Relaxed structures: CsI

Hydrostatic pressure was applied to CsI. The atoms and the lattice relaxed at each pressure.

CsI (Pm-3m), relaxed in SCAN (GPAW):
{"group": "Pm-3m", "cell": {"a": 4.601}, "sites": [["Cs", "1a", 0, 0, 0], ["I", "1b", 0.5, 0.5, 0.5]]}

CsI (Pm-3m), relaxed in vdW-DF (SIESTA):
{"group": "Pm-3m", "cell": {"a": 4.634}, "sites": [["Cs", "1a", 0, 0, 0], ["I", "1b", 0.5, 0.5, 0.5]]}

CsI (Pm-3m), at 0.5 GPa, relaxed in r2SCAN (VASP):
{"group": "Pm-3m", "cell": {"a": 4.557}, "sites": [["Cs", "1a", 0, 0, 0], ["I", "1b", 0.5, 0.5, 0.5]]}

CsI (Pm-3m), at 0.5 GPa, relaxed in PBEsol (Quantum ESPRESSO):
{"group": "Pm-3m", "cell": {"a": 4.45}, "sites": [["Cs", "1a", 0, 0, 0], ["I", "1b", 0.5, 0.5, 0.5]]}

CsI (Pm-3m), at 0.5 GPa, relaxed in LDA (VASP):
{"group": "Pm-3m", "cell": {"a": 4.37}, "sites": [["Cs", "1a", 0, 0, 0], ["I", "1b", 0.5, 0.5, 0.5]]}

CsI (Pm-3m), at 0.5 GPa, relaxed in SCAN (GPAW):
{"group": "Pm-3m", "cell": {"a": 4.546}, "sites": [["Cs", "1a", 0, 0, 0], ["I", "1b", 0.5, 0.5, 0.5]]}

CsI (Pm-3m), at 0.5 GPa, relaxed in vdW-DF (SIESTA):
{"group": "Pm-3m", "cell": {"a": 4.585}, "sites": [["Cs", "1a", 0, 0, 0], ["I", "1b", 0.5, 0.5, 0.5]]}

CsI (Pm-3m), at 1 GPa, relaxed in r2SCAN (VASP):
{"group": "Pm-3m", "cell": {"a": 4.509}, "sites": [["Cs", "1a", 0, 0, 0], ["I", "1b", 0.5, 0.5, 0.5]]}

CsI (Pm-3m), at 1 GPa, relaxed in PBEsol (Quantum ESPRESSO):
{"group": "Pm-3m", "cell": {"a": 4.406}, "sites": [["Cs", "1a", 0, 0, 0], ["I", "1b", 0.5, 0.5, 0.5]]}

CsI (Pm-3m), at 1 GPa, relaxed in LDA (VASP):
{"group": "Pm-3m", "cell": {"a": 4.335}, "sites": [["Cs", "1a", 0, 0, 0], ["I", "1b", 0.5, 0.5, 0.5]]}

CsI (Pm-3m), at 1 GPa, relaxed in SCAN (GPAW):
{"group": "Pm-3m", "cell": {"a": 4.501}, "sites": [["Cs", "1a", 0, 0, 0], ["I", "1b", 0.5, 0.5, 0.5]]}

CsI (Pm-3m), at 1 GPa, relaxed in vdW-DF (SIESTA):
{"group": "Pm-3m", "cell": {"a": 4.542}, "sites": [["Cs", "1a", 0, 0, 0], ["I", "1b", 0.5, 0.5, 0.5]]}

CsI (Pm-3m), at 2 GPa, relaxed in r2SCAN (VASP):
{"group": "Pm-3m", "cell": {"a": 4.433}, "sites": [["Cs", "1a", 0, 0, 0], ["I", "1b", 0.5, 0.5, 0.5]]}

CsI (Pm-3m), at 2 GPa, relaxed in PBEsol (Quantum ESPRESSO):
{"group": "Pm-3m", "cell": {"a": 4.334}, "sites": [["Cs", "1a", 0, 0, 0], ["I", "1b", 0.5, 0.5, 0.5]]}

CsI (Pm-3m), at 2 GPa, relaxed in LDA (VASP):
{"group": "Pm-3m", "cell": {"a": 4.276}, "sites": [["Cs", "1a", 0, 0, 0], ["I", "1b", 0.5, 0.5, 0.5]]}

CsI (Pm-3m), at 2 GPa, relaxed in SCAN (GPAW):
{"group": "Pm-3m", "cell": {"a": 4.425}, "sites": [["Cs", "1a", 0, 0, 0], ["I", "1b", 0.5, 0.5, 0.5]]}

CsI (Pm-3m), at 2 GPa, relaxed in vdW-DF (SIESTA):
{"group": "Pm-3m", "cell": {"a": 4.47}, "sites": [["Cs", "1a", 0, 0, 0], ["I", "1b", 0.5, 0.5, 0.5]]}
